Relaxed structures: Cu2ZnSnS4

In Cu2ZnSnS4, one Sn atom in 4 was replaced by Ga or In. All runs used one cell of 32 atoms, in which the atoms and the lattice relaxed.

Cu2ZnSnS4 (Pmn21), relaxed in r2SCAN+rVV10:
{"group": "Pmn2_1", "cell": {"a": 7.571, "b": 6.583, "c": 6.283}, "sites": [["Cu", "4b", 0.2493, 0.8315, 0.4983], ["S", "2a", 0, 0.3169, 0.1322], ["S", "2a", 0, 0.6712, 0.6154], ["S", "4b", 0.2428, 0.1549, 0.6364], ["Sn", "2a", 0, 0.6639, 0.003], ["Zn", "2a", 0, 0.3341, 0.5034]]}

Ga substituting for Sn in Cu2ZnSnS4 (Pmn21), 1 in 4, relaxed in r2SCAN:
32
Lattice="0 -6.59 -6.2771 0 6.594 -6.2813 7.5372 -0.002 6.2792" pbc="T T T"
Cu 1.868 1.124 -9.471
Zn 0 -2.245 -9.349
S 0 2.175 -8.69
S 1.834 -1.003 -8.563
Ga 0 -4.38 -6.263
Cu 1.868 -1.137 -6.271
Cu 5.675 -1.065 -6.271
Sn 0 2.211 -6.252
Zn 3.818 2.182 -6.25
S 3.788 -2.162 -5.568
S 1.84 -5.505 -5.469
S 0 -2.215 -5.505
S 5.698 1.088 -5.472
S 1.946 1.014 -5.411
S 0 4.495 -5.424
Zn 0 -2.212 -3.195
Cu 5.669 1.122 -3.192
Sn 3.768 -2.209 -3.128
Cu 1.851 1.128 -3.115
Sn 3.769 4.383 -3.13
S 3.76 -4.502 -2.321
S 1.817 -1.025 -2.288
S 5.703 -1.005 -2.284
S 3.777 2.09 -2.323
S 0 2.178 -2.292
S 5.72 5.567 -2.29
Cu 1.862 -1.067 0.008
Cu 5.67 -1.139 0.008
Zn 3.719 2.18 0.029
S 3.749 -2.164 0.711
S 5.591 1.012 0.868
Cu 5.686 1.126 3.164

Ga substituting for Sn in Cu2ZnSnS4 (Pmn21), 1 in 4, relaxed in PBEsol:
32
Lattice="0 -6.5357 -6.2325 0 6.5408 -6.2378 7.4842 -0.0025 6.2351" pbc="T T T"
Cu 1.856 1.111 -9.402
Zn 0 -2.223 -9.286
S 0 2.15 -8.652
S 1.809 -0.978 -8.49
Ga 0 -4.341 -6.219
Cu 1.857 -1.12 -6.228
Cu 5.633 -1.057 -6.229
Sn 0 2.197 -6.209
Zn 3.786 2.165 -6.207
S 3.761 -2.136 -5.552
S 0 -2.175 -5.47
S 1.835 -5.471 -5.42
S 1.943 0.99 -5.359
S 5.649 1.067 -5.423
S 0 4.488 -5.387
Zn 0 -2.192 -3.171
Cu 5.628 1.108 -3.167
Sn 3.741 -2.195 -3.106
Cu 1.84 1.116 -3.095
Sn 3.743 4.343 -3.109
S 3.733 -4.494 -2.304
S 1.792 -1 -2.258
S 5.675 -0.981 -2.254
S 3.751 2.044 -2.306
S 0 2.151 -2.293
S 5.692 5.538 -2.261
Cu 1.851 -1.059 0.006
Cu 5.627 -1.123 0.007
Zn 3.699 2.163 0.028
S 3.723 -2.138 0.683
S 5.541 0.987 0.876
Cu 5.644 1.113 3.14

Ga substituting for Sn in Cu2ZnSnS4 (Pmn21), 1 in 4, relaxed in r2SCAN+rVV10:
32
Lattice="0 -6.5578 -6.2555 0 6.5626 -6.2605 7.5019 -0.0024 6.258" pbc="T T T"
Cu 1.86 1.119 -9.441
Zn 0 -2.232 -9.317
S 0 2.165 -8.662
S 1.823 -0.993 -8.531
Cu 1.859 -1.13 -6.252
Cu 5.649 -1.06 -6.253
Ga 0 -4.358 -6.242
Sn 0 2.201 -6.231
Zn 3.799 2.171 -6.229
S 3.771 -2.151 -5.552
S 0 -2.201 -5.485
S 5.669 1.08 -5.451
S 1.833 -5.481 -5.448
S 1.94 1.005 -5.39
S 0 4.479 -5.403
Zn 0 -2.2 -3.184
Cu 5.642 1.116 -3.183
Sn 3.75 -2.199 -3.118
Cu 1.842 1.123 -3.108
Sn 3.751 4.361 -3.12
S 3.742 -4.485 -2.31
S 1.806 -1.016 -2.277
S 5.679 -0.996 -2.273
S 3.76 2.075 -2.312
S 0 2.166 -2.285
S 5.696 5.544 -2.279
Cu 1.853 -1.063 0.005
Cu 5.643 -1.132 0.006
Zn 3.703 2.169 0.029
S 3.731 -2.153 0.706
S 5.562 1.003 0.868
Cu 5.66 1.121 3.15

In substituting for Sn in Cu2ZnSnS4 (Pmn21), 1 in 4, relaxed in r2SCAN:
32
Lattice="0 -6.6253 -6.3141 0 6.6216 -6.3102 7.5874 0.0019 6.3122" pbc="T T T"
Zn 0 -2.237 -9.457
Cu 1.898 1.116 -9.467
S 0 2.189 -8.745
S 1.842 -1.033 -8.603
In 0 -4.409 -6.305
Cu 1.897 -1.122 -6.307
Cu 5.674 -1.109 -6.308
Sn 0 2.228 -6.297
Zn 3.826 2.185 -6.277
S 3.787 -2.195 -5.589
S 0 -2.085 -5.475
S 1.952 1.033 -5.464
S 0 4.531 -5.499
S 1.973 -5.614 -5.437
S 5.615 1.009 -5.435
Zn 0 -2.19 -3.172
Cu 1.892 1.121 -3.164
Cu 5.69 1.118 -3.155
Sn 3.794 -2.223 -3.142
Sn 3.793 4.4 -3.14
S 0 2.187 -2.466
S 3.798 -4.517 -2.322
S 1.851 -1.02 -2.291
S 5.745 -1.031 -2.291
S 3.789 2.106 -2.32
S 5.736 5.603 -2.289
Cu 1.914 -1.107 0.004
Cu 5.69 -1.12 0.005
Zn 3.761 2.187 0.035
S 3.8 -2.193 0.724
S 5.635 1.035 0.848
Cu 5.695 1.123 3.148

In substituting for Sn in Cu2ZnSnS4 (Pmn21), 1 in 4, relaxed in PBEsol:
32
Lattice="0 -6.5695 -6.2677 0 6.5673 -6.2653 7.5318 0.0011 6.2665" pbc="T T T"
Zn 0 -2.213 -9.39
Cu 1.884 1.103 -9.395
S 0 2.162 -8.704
S 1.817 -1.007 -8.528
In 0 -4.367 -6.26
Cu 1.885 -1.106 -6.262
Cu 5.633 -1.099 -6.264
Sn 0 2.212 -6.25
Zn 3.797 2.169 -6.235
S 3.759 -2.167 -5.573
S 0 4.522 -5.459
S 1.962 -5.578 -5.386
S 0 -2.047 -5.438
S 1.951 1.009 -5.41
S 5.57 0.991 -5.385
Zn 0 -2.172 -3.147
Sn 3.766 -2.208 -3.12
Cu 1.879 1.107 -3.143
Cu 5.648 1.104 -3.129
Sn 3.766 4.361 -3.119
S 0 2.161 -2.463
S 3.77 -4.509 -2.306
S 1.824 -0.995 -2.261
S 5.715 -1.006 -2.261
S 3.762 2.06 -2.305
S 5.708 5.573 -2.26
Cu 1.899 -1.098 0.003
Cu 5.647 -1.105 0.004
Zn 3.735 2.17 0.031
S 3.772 -2.166 0.693
S 5.58 1.01 0.856
Cu 5.653 1.108 3.124

In substituting for Sn in Cu2ZnSnS4 (Pmn21), 1 in 4, relaxed in r2SCAN+rVV10:
32
Lattice="0 -6.5917 -6.292 0 6.5886 -6.2889 7.5523 0.0015 6.2905" pbc="T T T"
Zn 0 -2.223 -9.425
Cu 1.889 1.111 -9.435
S 0 2.179 -8.717
S 1.831 -1.024 -8.57
In 0 -4.386 -6.284
Cu 1.889 -1.115 -6.288
Cu 5.647 -1.105 -6.29
Sn 0 2.217 -6.275
Zn 3.809 2.174 -6.257
S 3.77 -2.183 -5.572
S 0 -2.07 -5.454
S 0 4.514 -5.477
S 1.965 -5.589 -5.414
S 1.947 1.024 -5.442
S 5.588 1.001 -5.413
Zn 0 -2.178 -3.16
Cu 1.884 1.114 -3.157
Sn 3.777 -2.212 -3.132
Cu 5.664 1.112 -3.144
Sn 3.776 4.378 -3.13
S 0 2.175 -2.46
S 3.781 -4.5 -2.311
S 1.839 -1.011 -2.28
S 5.722 -1.022 -2.28
S 3.772 2.09 -2.309
S 5.713 5.579 -2.278
Cu 1.905 -1.103 0.001
Cu 5.663 -1.114 0.002
Zn 3.744 2.176 0.033
S 3.783 -2.182 0.718
S 5.606 1.026 0.848
Cu 5.668 1.116 3.133
